Relaxed structures: PtZn2Al

In PtZn2Al, every Pt atom was replaced by Ni or Pd. Each began in the structure of PtZn2Al, and the atoms and the lattice relaxed within its symmetry.

PtZn2Al (P63/mmc), relaxed in PBEsol (GPAW):
{"group": "P6_3/mmc", "cell": {"a": 4.215, "c": 7.961}, "sites": [["Al", "2b", 0, 0, 0.25], ["Pt", "2c", "1/3", "2/3", 0.25], ["Zn", "4f", "1/3", "2/3", 0.5761]]}

PtZn2Al (P63/mmc), relaxed in optB86b-vdW (VASP):
{"group": "P6_3/mmc", "cell": {"a": 4.235, "c": 8.062}, "sites": [["Al", "2b", 0, 0, 0.25], ["Pt", "2c", "1/3", "2/3", 0.25], ["Zn", "4f", "1/3", "2/3", 0.5752]]}

PtZn2Al (P63/mmc), relaxed in OFR2 (VASP):
{"group": "P6_3/mmc", "cell": {"a": 4.203, "c": 7.981}, "sites": [["Al", "2b", 0, 0, 0.25], ["Pt", "2c", "1/3", "2/3", 0.25], ["Zn", "4f", "1/3", "2/3", 0.576]]}

NiZn2Al (P63/mmc), relaxed in PBEsol (GPAW):
{"group": "P6_3/mmc", "cell": {"a": 4.065, "c": 7.544}, "sites": [["Al", "2b", 0, 0, 0.25], ["Ni", "2c", "1/3", "2/3", 0.25], ["Zn", "4f", "1/3", "2/3", 0.576]]}

NiZn2Al (P63/mmc), relaxed in optB86b-vdW (VASP):
{"group": "P6_3/mmc", "cell": {"a": 4.084, "c": 7.651}, "sites": [["Al", "2b", 0, 0, 0.25], ["Ni", "2c", "1/3", "2/3", 0.25], ["Zn", "4f", "1/3", "2/3", 0.5753]]}

NiZn2Al (P63/mmc), relaxed in OFR2 (VASP):
{"group": "P6_3/mmc", "cell": {"a": 4.047, "c": 7.578}, "sites": [["Al", "2b", 0, 0, 0.25], ["Ni", "2c", "1/3", "2/3", 0.25], ["Zn", "4f", "1/3", "2/3", 0.5763]]}

PdZn2Al (P63/mmc), relaxed in PBEsol (GPAW):
{"group": "P6_3/mmc", "cell": {"a": 4.214, "c": 7.868}, "sites": [["Al", "2b", 0, 0, 0.25], ["Pd", "2c", "1/3", "2/3", 0.25], ["Zn", "4f", "1/3", "2/3", 0.5775]]}

PdZn2Al (P63/mmc), relaxed in optB86b-vdW (VASP):
{"group": "P6_3/mmc", "cell": {"a": 4.233, "c": 7.978}, "sites": [["Al", "2b", 0, 0, 0.25], ["Pd", "2c", "1/3", "2/3", 0.25], ["Zn", "4f", "1/3", "2/3", 0.5764]]}

PdZn2Al (P63/mmc), relaxed in OFR2 (VASP):
{"group": "P6_3/mmc", "cell": {"a": 4.201, "c": 7.906}, "sites": [["Al", "2b", 0, 0, 0.25], ["Pd", "2c", "1/3", "2/3", 0.25], ["Zn", "4f", "1/3", "2/3", 0.5769]]}

NiZn2Al (P63/mmc), held on the lattice of PtZn2Al, relaxed in r2SCAN (VASP):
{"group": "P6_3/mmc", "cell": {"a": 4.217, "c": 8.028}, "sites": [["Al", "2b", 0, 0, 0.25], ["Ni", "2c", "1/3", "2/3", 0.25], ["Zn", "4f", "1/3", "2/3", 0.5763]]}

NiZn2Al (P63/mmc), held on the lattice of PtZn2Al, relaxed in PBEsol (GPAW):
{"group": "P6_3/mmc", "cell": {"a": 4.215, "c": 7.961}, "sites": [["Al", "2b", 0, 0, 0.25], ["Ni", "2c", "1/3", "2/3", 0.25], ["Zn", "4f", "1/3", "2/3", 0.5748]]}

NiZn2Al (P63/mmc), held on the lattice of PtZn2Al, relaxed in optB86b-vdW (VASP):
{"group": "P6_3/mmc", "cell": {"a": 4.234, "c": 8.063}, "sites": [["Al", "2b", 0, 0, 0.25], ["Ni", "2c", "1/3", "2/3", 0.25], ["Zn", "4f", "1/3", "2/3", 0.5742]]}

NiZn2Al (P63/mmc), held on the lattice of PtZn2Al, relaxed in OFR2 (VASP):
{"group": "P6_3/mmc", "cell": {"a": 4.203, "c": 7.98}, "sites": [["Al", "2b", 0, 0, 0.25], ["Ni", "2c", "1/3", "2/3", 0.25], ["Zn", "4f", "1/3", "2/3", 0.5756]]}
